Relaxed structures: Mg3Hg3Se5Te

In Mg3Hg3Se5Te, every Hg atom was replaced by Be, Zn or Pb. Each began in the structure of Mg3Hg3Se5Te, and the atoms and the lattice relaxed within its symmetry.

Mg3Hg3Se5Te (P3m1), relaxed in TM (VASP):
{"group": "P3m1", "cell": {"a": 4.323, "c": 21.126}, "sites": [["Hg", "1b", "1/3", "2/3", 0.4905], ["Hg", "1c", "2/3", "1/3", 0.1661], ["Hg", "1c", "2/3", "1/3", 0.6593], ["Mg", "1a", 0, 0, 0.331], ["Mg", "1a", 0, 0, 0.8493], ["Mg", "1b", "1/3", "2/3", 0.0061], ["Se", "1a", 0, 0, 0.2095], ["Se", "1b", "1/3", "2/3", 0.3638], ["Se", "1b", "1/3", "2/3", 0.8838], ["Se", "1c", "2/3", "1/3", 0.0391], ["Se", "1c", "2/3", "1/3", 0.5348], ["Te", "1a", 0, 0, 0.7167]]}

Mg3Hg3Se5Te (P3m1), relaxed in HSE06 (VASP):
{"group": "P3m1", "cell": {"a": 4.349, "c": 21.163}, "sites": [["Hg", "1b", "1/3", "2/3", 0.4923], ["Hg", "1c", "2/3", "1/3", 0.1658], ["Hg", "1c", "2/3", "1/3", 0.6617], ["Mg", "1a", 0, 0, 0.3316], ["Mg", "1a", 0, 0, 0.8468], ["Mg", "1b", "1/3", "2/3", 0.0048], ["Se", "1a", 0, 0, 0.2092], ["Se", "1b", "1/3", "2/3", 0.3649], ["Se", "1b", "1/3", "2/3", 0.883], ["Se", "1c", "2/3", "1/3", 0.0395], ["Se", "1c", "2/3", "1/3", 0.5352], ["Te", "1a", 0, 0, 0.7152]]}

Mg3Be3Se5Te (P3m1), relaxed in r2SCAN (VASP):
{"group": "P3m1", "cell": {"a": 3.974, "c": 19.806}, "sites": [["Be", "1b", "1/3", "2/3", 0.4991], ["Be", "1c", "2/3", "1/3", 0.1724], ["Be", "1c", "2/3", "1/3", 0.6452], ["Mg", "1a", 0, 0, 0.3364], ["Mg", "1a", 0, 0, 0.8294], ["Mg", "1b", "1/3", "2/3", 0.0099], ["Se", "1a", 0, 0, 0.2067], ["Se", "1b", "1/3", "2/3", 0.3872], ["Se", "1b", "1/3", "2/3", 0.8812], ["Se", "1c", "2/3", "1/3", 0.0606], ["Se", "1c", "2/3", "1/3", 0.533], ["Te", "1a", 0, 0, 0.6889]]}

Mg3Be3Se5Te (P3m1), relaxed in TM (VASP):
{"group": "P3m1", "cell": {"a": 3.941, "c": 19.769}, "sites": [["Be", "1b", "1/3", "2/3", 0.5], ["Be", "1c", "2/3", "1/3", 0.1731], ["Be", "1c", "2/3", "1/3", 0.6447], ["Mg", "1a", 0, 0, 0.3362], ["Mg", "1a", 0, 0, 0.828], ["Mg", "1b", "1/3", "2/3", 0.0096], ["Se", "1a", 0, 0, 0.2066], ["Se", "1b", "1/3", "2/3", 0.3883], ["Se", "1b", "1/3", "2/3", 0.8811], ["Se", "1c", "2/3", "1/3", 0.0615], ["Se", "1c", "2/3", "1/3", 0.533], ["Te", "1a", 0, 0, 0.6879]]}

Mg3Be3Se5Te (P3m1), relaxed in HSE06 (VASP):
{"group": "P3m1", "cell": {"a": 3.961, "c": 19.808}, "sites": [["Be", "1b", "1/3", "2/3", 0.4996], ["Be", "1c", "2/3", "1/3", 0.1727], ["Be", "1c", "2/3", "1/3", 0.6449], ["Mg", "1a", 0, 0, 0.3364], ["Mg", "1a", 0, 0, 0.8286], ["Mg", "1b", "1/3", "2/3", 0.0098], ["Se", "1a", 0, 0, 0.2066], ["Se", "1b", "1/3", "2/3", 0.3879], ["Se", "1b", "1/3", "2/3", 0.881], ["Se", "1c", "2/3", "1/3", 0.0612], ["Se", "1c", "2/3", "1/3", 0.5331], ["Te", "1a", 0, 0, 0.6881]]}

Mg3Zn3Se5Te (P3m1), relaxed in r2SCAN (VASP):
{"group": "P3m1", "cell": {"a": 4.159, "c": 20.399}, "sites": [["Mg", "1a", 0, 0, 0.334], ["Mg", "1a", 0, 0, 0.8385], ["Mg", "1b", "1/3", "2/3", 0.008], ["Se", "1a", 0, 0, 0.2077], ["Se", "1b", "1/3", "2/3", 0.3759], ["Se", "1b", "1/3", "2/3", 0.8817], ["Se", "1c", "2/3", "1/3", 0.0502], ["Se", "1c", "2/3", "1/3", 0.5327], ["Te", "1a", 0, 0, 0.7014], ["Zn", "1b", "1/3", "2/3", 0.4966], ["Zn", "1c", "2/3", "1/3", 0.1707], ["Zn", "1c", "2/3", "1/3", 0.6526]]}

Mg3Zn3Se5Te (P3m1), relaxed in HSE06 (VASP):
{"group": "P3m1", "cell": {"a": 4.167, "c": 20.47}, "sites": [["Mg", "1a", 0, 0, 0.3336], ["Mg", "1a", 0, 0, 0.8389], ["Mg", "1b", "1/3", "2/3", 0.0075], ["Se", "1a", 0, 0, 0.2075], ["Se", "1b", "1/3", "2/3", 0.3756], ["Se", "1b", "1/3", "2/3", 0.8817], ["Se", "1c", "2/3", "1/3", 0.0495], ["Se", "1c", "2/3", "1/3", 0.5331], ["Te", "1a", 0, 0, 0.7024], ["Zn", "1b", "1/3", "2/3", 0.4965], ["Zn", "1c", "2/3", "1/3", 0.1702], ["Zn", "1c", "2/3", "1/3", 0.6534]]}

Mg3Pb3Se5Te (P3m1), unstable to distortion according to a learned potential, relaxed in r2SCAN (VASP):
{"group": "P3m1", "cell": {"a": 4.292, "c": 24.741}, "sites": [["Mg", "1a", 0, 0, 0.3224], ["Mg", "1a", 0, 0, 0.8604], ["Mg", "1b", "1/3", "2/3", 0.994], ["Pb", "1b", "1/3", "2/3", 0.483], ["Pb", "1c", "2/3", "1/3", 0.1563], ["Pb", "1c", "2/3", "1/3", 0.6731], ["Se", "1a", 0, 0, 0.215], ["Se", "1b", "1/3", "2/3", 0.3506], ["Se", "1b", "1/3", "2/3", 0.8863], ["Se", "1c", "2/3", "1/3", 0.023], ["Se", "1c", "2/3", "1/3", 0.5426], ["Te", "1a", 0, 0, 0.7433]]}

Mg3Pb3Se5Te (P3m1), unstable to distortion according to a learned potential, relaxed in TM (VASP):
{"group": "P3m1", "cell": {"a": 4.242, "c": 24.754}, "sites": [["Mg", "1a", 0, 0, 0.3223], ["Mg", "1a", 0, 0, 0.8596], ["Mg", "1b", "1/3", "2/3", 0.9934], ["Pb", "1b", "1/3", "2/3", 0.4824], ["Pb", "1c", "2/3", "1/3", 0.1553], ["Pb", "1c", "2/3", "1/3", 0.6722], ["Se", "1a", 0, 0, 0.2156], ["Se", "1b", "1/3", "2/3", 0.3518], ["Se", "1b", "1/3", "2/3", 0.8866], ["Se", "1c", "2/3", "1/3", 0.0236], ["Se", "1c", "2/3", "1/3", 0.5436], ["Te", "1a", 0, 0, 0.7436]]}

Mg3Pb3Se5Te (P3m1), unstable to distortion according to a learned potential, relaxed in HSE06 (VASP):
{"group": "P3m1", "cell": {"a": 4.299, "c": 24.769}, "sites": [["Mg", "1a", 0, 0, 0.3224], ["Mg", "1a", 0, 0, 0.8606], ["Mg", "1b", "1/3", "2/3", 0.9937], ["Pb", "1b", "1/3", "2/3", 0.4836], ["Pb", "1c", "2/3", "1/3", 0.1566], ["Pb", "1c", "2/3", "1/3", 0.6736], ["Se", "1a", 0, 0, 0.2145], ["Se", "1b", "1/3", "2/3", 0.3508], ["Se", "1b", "1/3", "2/3", 0.886], ["Se", "1c", "2/3", "1/3", 0.0228], ["Se", "1c", "2/3", "1/3", 0.5424], ["Te", "1a", 0, 0, 0.743]]}

Mg3Pb3Se5Te (P3m1), held on the lattice of Mg3Hg3Se5Te, relaxed in PBEsol (VASP):
{"group": "P3m1", "cell": {"a": 4.335, "c": 21.052}, "sites": [["Mg", "1a", 0, 0, 0.3319], ["Mg", "1a", 0, 0, 0.8767], ["Mg", "1b", "1/3", "2/3", 0.9982], ["Pb", "1b", "1/3", "2/3", 0.479], ["Pb", "1c", "2/3", "1/3", 0.1561], ["Pb", "1c", "2/3", "1/3", 0.6739], ["Se", "1a", 0, 0, 0.2133], ["Se", "1b", "1/3", "2/3", 0.3399], ["Se", "1b", "1/3", "2/3", 0.8793], ["Se", "1c", "2/3", "1/3", 0.0159], ["Se", "1c", "2/3", "1/3", 0.5379], ["Te", "1a", 0, 0, 0.7477]]}

Mg3Pb3Se5Te (P3m1), held on the lattice of Mg3Hg3Se5Te, relaxed in r2SCAN (VASP):
{"group": "P3m1", "cell": {"a": 4.346, "c": 21.217}, "sites": [["Mg", "1a", 0, 0, 0.3295], ["Mg", "1a", 0, 0, 0.873], ["Mg", "1b", "1/3", "2/3", 0.9996], ["Pb", "1b", "1/3", "2/3", 0.4796], ["Pb", "1c", "2/3", "1/3", 0.1565], ["Pb", "1c", "2/3", "1/3", 0.6732], ["Se", "1a", 0, 0, 0.2128], ["Se", "1b", "1/3", "2/3", 0.3417], ["Se", "1b", "1/3", "2/3", 0.8825], ["Se", "1c", "2/3", "1/3", 0.0177], ["Se", "1c", "2/3", "1/3", 0.5376], ["Te", "1a", 0, 0, 0.7463]]}

Mg3Pb3Se5Te (P3m1), held on the lattice of Mg3Hg3Se5Te, relaxed in HSE06 (VASP):
{"group": "P3m1", "cell": {"a": 4.349, "c": 21.166}, "sites": [["Mg", "1a", 0, 0, 0.3291], ["Mg", "1a", 0, 0, 0.8739], ["Mg", "1b", "1/3", "2/3", 0.9988], ["Pb", "1b", "1/3", "2/3", 0.4801], ["Pb", "1c", "2/3", "1/3", 0.1565], ["Pb", "1c", "2/3", "1/3", 0.6741], ["Se", "1a", 0, 0, 0.2121], ["Se", "1b", "1/3", "2/3", 0.342], ["Se", "1b", "1/3", "2/3", 0.8816], ["Se", "1c", "2/3", "1/3", 0.0172], ["Se", "1c", "2/3", "1/3", 0.5378], ["Te", "1a", 0, 0, 0.7468]]}
